Relaxed structures: GaAs

In GaAs, one Ga atom in 16 was replaced by Al, Ge or Cd. All runs used one cell of 32 atoms, in which the atoms and the lattice relaxed.

Al substituting for Ga in GaAs (F-43m), 1 in 16, relaxed in PBE (GPAW):
{"group": "I-43m", "cell": {"a": 11.531}, "sites": [["Al", "2a", 0, 0, 0], ["As", "8c", 0.1244, 0.1244, 0.1244], ["As", "24g", 0.125, 0.375, 0.375], ["Ga", "6b", 0, 0, 0.5], ["Ga", "24g", 0.0001, 0.2499, 0.2499]]}

Ge substituting for Ga in GaAs (F-43m), 1 in 16, relaxed in PBE (GPAW):
{"group": "I-43m", "cell": {"a": 11.578}, "sites": [["As", "8c", 0.1265, 0.1265, 0.1265], ["As", "24g", 0.1246, 0.3749, 0.3749], ["Ga", "6b", 0, 0, 0.5], ["Ga", "24g", 0.0016, 0.2506, 0.7494], ["Ge", "2a", 0, 0, 0]]}

Cd substituting for Ga in GaAs (F-43m), 1 in 16, relaxed in PBE (GPAW):
{"group": "I-43m", "cell": {"a": 11.576}, "sites": [["As", "8c", 0.1301, 0.1301, 0.1301], ["As", "24g", 0.1236, 0.1236, 0.626], ["Cd", "2a", 0, 0, 0], ["Ga", "6b", 0, 0, 0.5], ["Ga", "24g", 0.0022, 0.2513, 0.2513]]}
